Relaxed structures: Li3Al

In Li3Al, every Al atom was replaced by Zn, Pd, In or Pt. Each began in the structure of Li3Al, and the atoms and the lattice relaxed within its symmetry.

Li3Al (I4/mmm), unstable to distortion according to a learned potential, relaxed in PBEsol (VASP):
{"group": "I4/mmm", "cell": {"a": 4.012, "c": 8.255}, "sites": [["Al", "2a", 0, 0, 0], ["Li", "2b", 0, 0, 0.5], ["Li", "4d", 0, 0.5, 0.25]]}

Li3Al (I4/mmm), unstable to distortion according to a learned potential, relaxed in PBE (GPAW):
{"group": "I4/mmm", "cell": {"a": 4.049, "c": 8.308}, "sites": [["Al", "2a", 0, 0, 0], ["Li", "2b", 0, 0, 0.5], ["Li", "4d", 0, 0.5, 0.25]]}

Li3Zn (I4/mmm), relaxed in PBE (GPAW):
{"group": "I4/mmm", "cell": {"a": 4.169, "c": 7.612}, "sites": [["Li", "2b", 0, 0, 0.5], ["Li", "4d", 0, 0.5, 0.25], ["Zn", "2a", 0, 0, 0]]}

Li3In (I4/mmm), relaxed in PBEsol (VASP):
{"group": "I4/mmm", "cell": {"a": 4.132, "c": 8.388}, "sites": [["In", "2a", 0, 0, 0], ["Li", "2b", 0, 0, 0.5], ["Li", "4d", 0, 0.5, 0.25]]}

Li3Pt (Fm-3m), relaxed in PBEsol (VASP) (doubtful):
{"group": "Fm-3m", "cell": {"a": 6.001}, "sites": [["Li", "4b", 0, 0, 0.5], ["Li", "8c", 0.25, 0.25, 0.25], ["Pt", "4a", 0, 0, 0]]}

Li3Pt (Fm-3m), relaxed in PBE (GPAW):
{"group": "Fm-3m", "cell": {"a": 6.103}, "sites": [["Li", "4b", 0, 0, 0.5], ["Li", "8c", 0.25, 0.25, 0.25], ["Pt", "4a", 0, 0, 0]]}

Li3In (I4/mmm), held on the lattice of Li3Al, relaxed in PBEsol (VASP):
{"group": "I4/mmm", "cell": {"a": 4.012, "c": 8.255}, "sites": [["In", "2a", 0, 0, 0], ["Li", "2b", 0, 0, 0.5], ["Li", "4d", 0, 0.5, 0.25]]}

Li3In (I4/mmm), held on the lattice of Li3Al, relaxed in PBE (GPAW):
{"group": "I4/mmm", "cell": {"a": 4.049, "c": 8.309}, "sites": [["In", "2a", 0, 0, 0], ["Li", "2b", 0, 0, 0.5], ["Li", "4d", 0, 0.5, 0.25]]}
